Relaxed structures: KBi2

In strained KBi2, one K atom in 8 was replaced by Rb, Sr or Zr. All runs used one cell of 24 atoms, in which the atoms and the lattice normal to the strained plane relaxed.

KBi2 (I41/amd), under +3.6% of biaxial strain in the (001) plane, relaxed in PBEsol:
{"group": "I4_1/amd", "origin": 2, "cell": {"a": 6.922, "c": 9.088}, "sites": [["Bi", "8c", 0, 0, 0], ["K", "4b", 0, 0.25, 0.375]]}

KBi2 (I41/amd), under +3.6% of biaxial strain in the (001) plane, relaxed in r2SCAN:
{"group": "I4_1/amd", "origin": 2, "cell": {"a": 6.922, "c": 9.293}, "sites": [["Bi", "8c", 0, 0, 0], ["K", "4b", 0, 0.25, 0.375]]}

Rb substituting for K in KBi2 (I41/amd), under +3.6% of biaxial strain in the (001) plane, 1 in 8, relaxed in PBEsol:
{"group": "I-42m", "cell": {"a": 9.789, "c": 18.23}, "sites": [["Bi", "8i", 0.1256, 0.1256, 0.6877], ["Bi", "8i", 0.1268, 0.1268, 0.1889], ["Bi", "16j", 0.1237, 0.3749, 0.563], ["K", "2b", 0, 0, 0.5], ["K", "4d", 0, 0.5, 0.25], ["K", "8i", 0.2499, 0.2499, 0.8754], ["Rb", "2a", 0, 0, 0]]}

Sr substituting for K in KBi2 (I41/amd), under +3.6% of biaxial strain in the (001) plane, 1 in 8, relaxed in PBEsol:
{"group": "I-42m", "cell": {"a": 9.789, "c": 18.002}, "sites": [["Bi", "8i", 0.1215, 0.1215, 0.184], ["Bi", "8i", 0.1249, 0.1249, 0.6877], ["Bi", "16j", 0.1239, 0.371, 0.0613], ["K", "2b", 0, 0, 0.5], ["K", "4d", 0, 0.5, 0.25], ["K", "8i", 0.244, 0.244, 0.3722], ["Sr", "2a", 0, 0, 0]]}

Sr substituting for K in KBi2 (I41/amd), under +3.6% of biaxial strain in the (001) plane, 1 in 8, relaxed in r2SCAN:
{"group": "I-42m", "cell": {"a": 9.789, "c": 18.444}, "sites": [["Bi", "8i", 0.1215, 0.1215, 0.1839], ["Bi", "8i", 0.1246, 0.1246, 0.6879], ["Bi", "16j", 0.1234, 0.3699, 0.0612], ["K", "2b", 0, 0, 0.5], ["K", "4d", 0, 0.5, 0.25], ["K", "8i", 0.2434, 0.2434, 0.3721], ["Sr", "2a", 0, 0, 0]]}

Zr substituting for K in KBi2 (I41/amd), under +3.6% of biaxial strain in the (001) plane, 1 in 8, relaxed in PBEsol:
24
Lattice="-6.9221 6.9221 -0.0023 -6.9221 -6.9221 -0.2817 0.1885 -6.7366 8.6055" pbc="T T T"
K -7.118 0.197 -0.132
Bi -8.488 4.018 0.687
Bi -8.666 -3.354 0.89
Bi -5.227 3.411 1.047
Bi -5.279 -2.92 1.113
Bi -6.678 -5.642 1.967
K -3.341 0.151 1.991
K -10.18 -0.02 2.16
Bi -6.914 -8.677 2.904
Bi -7.056 -1.475 3.255
Bi -6.988 1.685 3.353
K -3.283 -3.307 4.148
K -10.382 -3.456 4.165
Bi -8.452 -6.669 5.008
Bi -5.284 -6.618 5.062
Bi -4.977 0.145 5.42
K -6.736 -3.491 6.152
K -6.89 -10.317 6.344
Bi -8.037 -0.039 6.314
Bi -3.822 -8.378 7.205
Bi -10.135 -8.458 7.275
Bi -3.41 -5.005 7.436
Bi -10.718 -5.174 7.601
Zr -6.019 -0.526 8.58
